Relaxed structures: Y3Au2Ag3

In Y3Au2Ag3, every Ag atom was replaced by Mg, Cu, Pd or Cd. Each began in the structure of Y3Au2Ag3, and the atoms and the lattice relaxed within its symmetry.

Y3Au2Ag3 (P-62m), relaxed in SG4 (VASP):
{"group": "P-62m", "cell": {"a": 7.369, "c": 3.727}, "sites": [["Ag", "3g", 0, 0.2275, 0.5], ["Au", "2d", "1/3", "2/3", 0.5], ["Y", "3f", 0, 0.6049, 0]]}

Y3Au2Mg3 (P-62m), relaxed in PBEsol (VASP):
{"group": "P-62m", "cell": {"a": 7.788, "c": 3.675}, "sites": [["Au", "2d", "1/3", "2/3", 0.5], ["Mg", "3g", 0, 0.2299, 0.5], ["Y", "3f", 0, 0.5773, 0]]}

Y3Au2Mg3 (P-62m), relaxed in SG4 (VASP):
{"group": "P-62m", "cell": {"a": 7.797, "c": 3.678}, "sites": [["Au", "2d", "1/3", "2/3", 0.5], ["Mg", "3g", 0, 0.2302, 0.5], ["Y", "3f", 0, 0.5774, 0]]}

Y3Au2Cu3 (P-62m), relaxed in PBEsol (VASP):
{"group": "P-62m", "cell": {"a": 6.782, "c": 3.982}, "sites": [["Au", "2d", "1/3", "2/3", 0.5], ["Cu", "3g", 0, 0.2206, 0.5], ["Y", "3f", 0, 0.6403, 0]]}

Y3Au2Cu3 (P-62m), relaxed in SG4 (VASP):
{"group": "P-62m", "cell": {"a": 6.774, "c": 4.001}, "sites": [["Au", "2d", "1/3", "2/3", 0.5], ["Cu", "3g", 0, 0.2216, 0.5], ["Y", "3f", 0, 0.6404, 0]]}

Y3Au2Pd3 (P-62m), unstable to distortion according to a learned potential, relaxed in PBEsol (VASP):
{"group": "P-62m", "cell": {"a": 7.029, "c": 3.817}, "sites": [["Au", "2d", "1/3", "2/3", 0.5], ["Pd", "3g", 0, 0.2298, 0.5], ["Y", "3f", 0, 0.6519, 0]]}

Y3Au2Pd3 (P-62m), unstable to distortion according to a learned potential, relaxed in SG4 (VASP):
{"group": "P-62m", "cell": {"a": 7.027, "c": 3.823}, "sites": [["Au", "2d", "1/3", "2/3", 0.5], ["Pd", "3g", 0, 0.23, 0.5], ["Y", "3f", 0, 0.6512, 0]]}

Y3Au2Cd3 (P-62m), relaxed in PBEsol (VASP):
{"group": "P-62m", "cell": {"a": 7.644, "c": 3.668}, "sites": [["Au", "2d", "1/3", "2/3", 0.5], ["Cd", "3g", 0, 0.2255, 0.5], ["Y", "3f", 0, 0.5851, 0]]}

Y3Au2Cd3 (P-62m), relaxed in SG4 (VASP):
{"group": "P-62m", "cell": {"a": 7.65, "c": 3.673}, "sites": [["Au", "2d", "1/3", "2/3", 0.5], ["Cd", "3g", 0, 0.226, 0.5], ["Y", "3f", 0, 0.5853, 0]]}

Y3Au2Mg3 (P-62m), held on the lattice of Y3Au2Ag3, relaxed in r2SCAN (VASP):
{"group": "P-62m", "cell": {"a": 7.462, "c": 3.758}, "sites": [["Au", "2d", "1/3", "2/3", 0.5], ["Mg", "3g", 0, 0.2322, 0.5], ["Y", "3f", 0, 0.5869, 0]]}

Y3Au2Mg3 (P-62m), held on the lattice of Y3Au2Ag3, relaxed in PBEsol (VASP):
{"group": "P-62m", "cell": {"a": 7.361, "c": 3.724}, "sites": [["Au", "2d", "1/3", "2/3", 0.5], ["Mg", "3g", 0, 0.2326, 0.5], ["Y", "3f", 0, 0.5867, 0]]}

Y3Au2Mg3 (P-62m), held on the lattice of Y3Au2Ag3, relaxed in SG4 (VASP):
{"group": "P-62m", "cell": {"a": 7.369, "c": 3.727}, "sites": [["Au", "2d", "1/3", "2/3", 0.5], ["Mg", "3g", 0, 0.2328, 0.5], ["Y", "3f", 0, 0.5867, 0]]}
